Relaxed structures: In2SeS

Biaxial strain was applied to In2SeS in the (0001) plane. Positive strain is tensile. The atoms and the rest of the lattice relaxed, so that the only stress is the imposed one.

In2SeS (P-6m2), relaxed in r2SCAN+D3(BJ) (VASP):
{"group": "P-6m2", "cell": {"a": 3.946, "c": 16.635}, "sites": [["In", "2h", "1/3", "2/3", 0.416], ["In", "2i", "2/3", "1/3", 0.0836], ["S", "2i", "2/3", "1/3", 0.3485], ["Se", "2h", "1/3", "2/3", 0.1621]]}

In2SeS (started in P-6m2), relaxed in vdW-DF-C09 (SIESTA):
{"group": "Amm2", "cell": {"a": 16.269, "b": 3.956, "c": 6.854}, "sites": [["In", "4c", 0.0857, 0, 0.3285], ["In", "4c", 0.414, 0, 0.6634], ["S", "4c", 0.3417, 0, 0.33], ["Se", "4c", 0.1685, 0, 0.6618]]}

In2SeS (P-6m2), -2% biaxial strain in the (0001) plane, relaxed in r2SCAN+D3(BJ) (VASP):
{"group": "Amm2", "cell": {"a": 16.866, "b": 3.867, "c": 6.698}, "sites": [["In", "4c", 0.0827, 0, 0.6628], ["In", "4c", 0.4176, 0, 0.3291], ["S", "4c", 0.1521, 0, 0.3295], ["Se", "4c", 0.3376, 0, 0.6624]]}

In2SeS (P-6m2), -2% biaxial strain in the (0001) plane, relaxed in rev-vdW-DF2 (VASP):
{"group": "Amm2", "cell": {"a": 16.836, "b": 3.893, "c": 6.746}, "sites": [["In", "4c", 0.083, 0, 0.3297], ["In", "4c", 0.4166, 0, 0.6621], ["S", "4c", 0.3459, 0, 0.3289], ["Se", "4c", 0.1647, 0, 0.663]]}

In2SeS (P-6m2), -2% biaxial strain in the (0001) plane, relaxed in r2SCAN+rVV10 (VASP):
{"group": "Amm2", "cell": {"a": 16.854, "b": 3.868, "c": 6.699}, "sites": [["In", "4c", 0.0825, 0, 0.3291], ["In", "4c", 0.4172, 0, 0.6627], ["S", "4c", 0.3475, 0, 0.3294], ["Se", "4c", 0.1628, 0, 0.6625]]}

In2SeS (P-6m2), -2% biaxial strain in the (0001) plane, relaxed in vdW-DF-C09 (SIESTA):
{"group": "Amm2", "cell": {"a": 16.497, "b": 3.876, "c": 6.716}, "sites": [["In", "4c", 0.0843, 0, 0.3287], ["In", "4c", 0.4153, 0, 0.6632], ["S", "4c", 0.3412, 0, 0.3299], ["Se", "4c", 0.1687, 0, 0.662]]}

In2SeS (P-6m2), -1% biaxial strain in the (0001) plane, relaxed in r2SCAN+D3(BJ) (VASP):
{"group": "Amm2", "cell": {"a": 16.751, "b": 3.906, "c": 6.766}, "sites": [["In", "4c", 0.0833, 0, 0.6627], ["In", "4c", 0.4169, 0, 0.3292], ["S", "4c", 0.1517, 0, 0.3293], ["Se", "4c", 0.3377, 0, 0.6625]]}

In2SeS (P-6m2), -1% biaxial strain in the (0001) plane, relaxed in rev-vdW-DF2 (VASP):
{"group": "Amm2", "cell": {"a": 16.729, "b": 3.933, "c": 6.815}, "sites": [["In", "4c", 0.0836, 0, 0.3293], ["In", "4c", 0.416, 0, 0.6625], ["S", "4c", 0.3462, 0, 0.3292], ["Se", "4c", 0.1645, 0, 0.6626]]}

In2SeS (P-6m2), -1% biaxial strain in the (0001) plane, relaxed in r2SCAN+rVV10 (VASP):
{"group": "P-6m2", "cell": {"a": 3.907, "c": 16.742}, "sites": [["In", "2h", "1/3", "2/3", 0.4165], ["In", "2i", "2/3", "1/3", 0.0831], ["S", "2i", "2/3", "1/3", 0.3478], ["Se", "2h", "1/3", "2/3", 0.1627]]}

In2SeS (P-6m2), -1% biaxial strain in the (0001) plane, relaxed in vdW-DF-C09 (SIESTA):
{"group": "Amm2", "cell": {"a": 16.385, "b": 3.916, "c": 6.785}, "sites": [["In", "4c", 0.0853, 0, 0.6634], ["In", "4c", 0.415, 0, 0.3285], ["S", "4c", 0.1585, 0, 0.3301], ["Se", "4c", 0.3314, 0, 0.6618]]}

In2SeS (P-6m2), +1% biaxial strain in the (0001) plane, relaxed in r2SCAN+D3(BJ) (VASP):
{"group": "Amm2", "cell": {"a": 16.52, "b": 3.985, "c": 6.903}, "sites": [["In", "4c", 0.0843, 0, 0.3294], ["In", "4c", 0.4154, 0, 0.6625], ["S", "4c", 0.3489, 0, 0.3292], ["Se", "4c", 0.162, 0, 0.6627]]}

In2SeS (P-6m2), +1% biaxial strain in the (0001) plane, relaxed in rev-vdW-DF2 (VASP):
{"group": "Amm2", "cell": {"a": 16.492, "b": 4.012, "c": 6.953}, "sites": [["In", "4c", 0.0853, 0, 0.6626], ["In", "4c", 0.415, 0, 0.3292], ["S", "4c", 0.1533, 0, 0.3294], ["Se", "4c", 0.3356, 0, 0.6625]]}

In2SeS (P-6m2), +1% biaxial strain in the (0001) plane, relaxed in vdW-DF-C09 (SIESTA):
{"group": "Amm2", "cell": {"a": 16.151, "b": 3.995, "c": 6.922}, "sites": [["In", "4c", 0.0867, 0, 0.6627], ["In", "4c", 0.4136, 0, 0.3292], ["S", "4c", 0.158, 0, 0.3294], ["Se", "4c", 0.3316, 0, 0.6624]]}

In2SeS (P-6m2), +2% biaxial strain in the (0001) plane, relaxed in r2SCAN+D3(BJ) (VASP):
{"group": "Amm2", "cell": {"a": 16.393, "b": 4.024, "c": 6.971}, "sites": [["In", "4c", 0.085, 0, 0.3294], ["In", "4c", 0.4146, 0, 0.6624], ["S", "4c", 0.3491, 0, 0.3291], ["Se", "4c", 0.1619, 0, 0.6628]]}

In2SeS (P-6m2), +2% biaxial strain in the (0001) plane, relaxed in rev-vdW-DF2 (VASP):
{"group": "Amm2", "cell": {"a": 16.368, "b": 4.052, "c": 7.022}, "sites": [["In", "4c", 0.086, 0, 0.6625], ["In", "4c", 0.4143, 0, 0.3293], ["S", "4c", 0.153, 0, 0.3292], ["Se", "4c", 0.3357, 0, 0.6626]]}

In2SeS (P-6m2), +2% biaxial strain in the (0001) plane, relaxed in r2SCAN+rVV10 (VASP):
{"group": "Amm2", "cell": {"a": 16.378, "b": 4.026, "c": 6.973}, "sites": [["In", "4c", 0.0855, 0, 0.6621], ["In", "4c", 0.4149, 0, 0.3297], ["S", "4c", 0.1513, 0, 0.3289], ["Se", "4c", 0.3376, 0, 0.663]]}

In2SeS (P-6m2), +2% biaxial strain in the (0001) plane, relaxed in vdW-DF-C09 (SIESTA):
{"group": "Amm2", "cell": {"a": 16.032, "b": 4.035, "c": 6.99}, "sites": [["In", "4c", 0.0871, 0, 0.33], ["In", "4c", 0.4126, 0, 0.6619], ["S", "4c", 0.3422, 0, 0.3286], ["Se", "4c", 0.1683, 0, 0.6633]]}

In2SeS (P-6m2), +2% biaxial strain in the (0001) plane, other dimensions held, relaxed in r2SCAN+D3(BJ) (VASP):
{"group": "P-6m2", "cell": {"a": 4.025, "c": 16.637}, "sites": [["In", "2h", "1/3", "2/3", 0.4157], ["In", "2i", "2/3", "1/3", 0.084], ["S", "2i", "2/3", "1/3", 0.3508], ["Se", "2h", "1/3", "2/3", 0.16]]}

In2SeS (P-6m2), +2% biaxial strain in the (0001) plane, other dimensions held, relaxed in rev-vdW-DF2 (VASP):
{"group": "Amm2", "cell": {"a": 16.625, "b": 4.052, "c": 7.022}, "sites": [["In", "4c", 0.085, 0, 0.6625], ["In", "4c", 0.4154, 0, 0.3293], ["S", "4c", 0.1513, 0, 0.3292], ["Se", "4c", 0.3377, 0, 0.6626]]}

In2SeS (P-6m2), +2% biaxial strain in the (0001) plane, other dimensions held, relaxed in r2SCAN+rVV10 (VASP):
{"group": "P-6m2", "cell": {"a": 4.026, "c": 16.626}, "sites": [["In", "2h", "1/3", "2/3", 0.4156], ["In", "2i", "2/3", "1/3", 0.0841], ["S", "2i", "2/3", "1/3", 0.3504], ["Se", "2h", "1/3", "2/3", 0.1605]]}
